Relaxed structures: SrCuSb

Films of SrCuSb with (11-20) faces were cut to different thicknesses. Each has the bulk's composition, and bare surfaces. Indices refer to the conventional cell of the ordered crystal (P63/mmc). The in-plane lattice was held at the bulk's, and all atoms relaxed.

SrCuSb (P63/mmc), relaxed in PBEsol (VASP):
{"group": "P6_3/mmc", "cell": {"a": 4.473, "c": 8.751}, "sites": [["Cu", "2d", "1/3", "2/3", 0.75], ["Sb", "2c", "1/3", "2/3", 0.25], ["Sr", "2a", 0, 0, 0]]}

The (11-20) surface of SrCuSb (P63/mmc), 4.5 Å film, relaxed in PBEsol (VASP):
12
Lattice="8.7517 0 0 0 7.7477 0 0 0 15.2333" pbc="T T F"
Sb 2.188 1.32 6.357
Sb 6.564 6.428 6.357
Sr 0 3.874 6.667
Sr 4.376 3.874 6.667
Cu 6.564 1.135 6.826
Cu 2.188 6.613 6.826
Cu 2.188 2.739 8.407
Cu 6.564 5.009 8.407
Sr 0 0 8.566
Sr 4.376 0 8.566
Sb 6.564 2.554 8.876
Sb 2.188 5.193 8.876

The (11-20) surface of SrCuSb (P63/mmc), 6.7 Å film, relaxed in PBEsol (VASP):
18
Lattice="8.7517 0 0 0 7.7477 0 0 0 17.4665" pbc="T T F"
Sb 2.188 1.441 6.347
Sb 6.564 6.307 6.347
Sr 0 3.874 6.555
Sr 4.376 3.874 6.555
Cu 6.564 0.986 6.87
Cu 2.188 6.762 6.87
Sr 0 0 8.733
Sr 4.376 0 8.733
Cu 2.188 2.425 8.733
Sb 6.564 2.716 8.733
Sb 2.188 5.032 8.733
Cu 6.564 5.322 8.733
Cu 6.564 0.986 10.596
Cu 2.188 6.762 10.596
Sr 0 3.874 10.912
Sr 4.376 3.874 10.912
Sb 2.188 1.441 11.12
Sb 6.564 6.307 11.12

The (11-20) surface of SrCuSb (P63/mmc), 8.9 Å film, relaxed in PBEsol (VASP):
24
Lattice="8.7517 0 0 0 7.7477 0 0 0 19.6998" pbc="T T F"
Sb 2.188 1.423 6.402
Sb 6.564 6.324 6.402
Sr 0 3.874 6.583
Sr 4.376 3.874 6.583
Cu 6.564 1.019 6.818
Cu 2.188 6.728 6.818
Sr 0 0 8.69
Sr 4.376 0 8.69
Cu 2.188 2.525 8.726
Sb 6.564 2.642 8.732
Sb 2.188 5.106 8.732
Cu 6.564 5.222 8.726
Sb 2.188 1.232 10.968
Cu 6.564 1.349 10.974
Sr 0 3.874 11.01
Sr 4.376 3.874 11.01
Cu 2.188 6.399 10.974
Sb 6.564 6.516 10.968
Cu 2.188 2.854 12.882
Cu 6.564 4.893 12.882
Sr 0 0 13.117
Sr 4.376 0 13.117
Sb 6.564 2.451 13.298
Sb 2.188 5.297 13.298
